Relaxed structures: LiMg7

In LiMg7, one Mg atom in 28 (site 1 of 4) was replaced by Si, Zn or Ag. All runs used one cell of 32 atoms, in which the atoms and the lattice relaxed.

LiMg7 (P-6m2), relaxed in PBEsol (VASP):
{"group": "P-6m2", "cell": {"a": 3.182, "c": 20.135}, "sites": [["Li", "1c", "1/3", "2/3", 0], ["Mg", "1d", "1/3", "2/3", 0.5], ["Mg", "2g", 0, 0, 0.1204], ["Mg", "2g", 0, 0, 0.3738], ["Mg", "2h", "1/3", "2/3", 0.2479]]}

Si substituting for Mg (site 1 of 4) in LiMg7 (P-6m2), 1 in 28, relaxed in PBEsol (VASP):
{"group": "P3m1", "cell": {"a": 6.294, "c": 20.181}, "sites": [["Li", "1c", "2/3", "1/3", 0.9991], ["Li", "3d", 0.1658, 0.3317, 0.9998], ["Mg", "1a", 0, 0, 0.1207], ["Mg", "1a", 0, 0, 0.3759], ["Mg", "1a", 0, 0, 0.8778], ["Mg", "1c", "2/3", "1/3", 0.2477], ["Mg", "1c", "2/3", "1/3", 0.4991], ["Mg", "1c", "2/3", "1/3", 0.7531], ["Mg", "3d", 0.0007, 0.5004, 0.8788], ["Mg", "3d", 0.0018, 0.5009, 0.3747], ["Mg", "3d", 0.1643, 0.3286, 0.5043], ["Mg", "3d", 0.1644, 0.3288, 0.748], ["Mg", "3d", 0.1664, 0.3328, 0.2482], ["Mg", "3d", 0.5001, 0.0001, 0.1198], ["Mg", "3d", 0.5023, 0.0046, 0.6261], ["Si", "1a", 0, 0, 0.6278]]}

Zn substituting for Mg (site 1 of 4) in LiMg7 (P-6m2), 1 in 28, relaxed in PBEsol (VASP):
{"group": "P3m1", "cell": {"a": 6.332, "c": 20.007}, "sites": [["Li", "1c", "2/3", "1/3", 0.9987], ["Li", "3d", 0.1663, 0.3326, 0.9991], ["Mg", "1a", 0, 0, 0.1205], ["Mg", "1a", 0, 0, 0.3763], ["Mg", "1a", 0, 0, 0.8772], ["Mg", "1c", "2/3", "1/3", 0.249], ["Mg", "1c", "2/3", "1/3", 0.5001], ["Mg", "1c", "2/3", "1/3", 0.7521], ["Mg", "3d", 0.0001, 0.5, 0.1202], ["Mg", "3d", 0.0011, 0.5005, 0.8776], ["Mg", "3d", 0.0015, 0.5008, 0.3759], ["Mg", "3d", 0.1644, 0.3288, 0.7476], ["Mg", "3d", 0.1644, 0.3289, 0.5047], ["Mg", "3d", 0.1666, 0.3332, 0.2488], ["Mg", "3d", 0.502, 0.004, 0.6262], ["Zn", "1a", 0, 0, 0.626]]}

Ag substituting for Mg (site 1 of 4) in LiMg7 (P-6m2), 1 in 28, relaxed in PBEsol (VASP):
{"group": "P3m1", "cell": {"a": 6.326, "c": 19.989}, "sites": [["Ag", "1a", 0, 0, 0.6259], ["Li", "1c", "2/3", "1/3", 0.9987], ["Li", "3d", 0.1664, 0.3329, 0.9989], ["Mg", "1a", 0, 0, 0.12], ["Mg", "1a", 0, 0, 0.3761], ["Mg", "1a", 0, 0, 0.8774], ["Mg", "1c", "2/3", "1/3", 0.2489], ["Mg", "1c", "2/3", "1/3", 0.4999], ["Mg", "1c", "2/3", "1/3", 0.7529], ["Mg", "3d", 0.0001, 0.5, 0.1198], ["Mg", "3d", 0.0012, 0.5006, 0.8777], ["Mg", "3d", 0.0014, 0.5007, 0.3758], ["Mg", "3d", 0.1641, 0.3282, 0.7479], ["Mg", "3d", 0.1642, 0.3284, 0.5048], ["Mg", "3d", 0.1665, 0.3331, 0.2486], ["Mg", "3d", 0.5024, 0.0048, 0.6266]]}
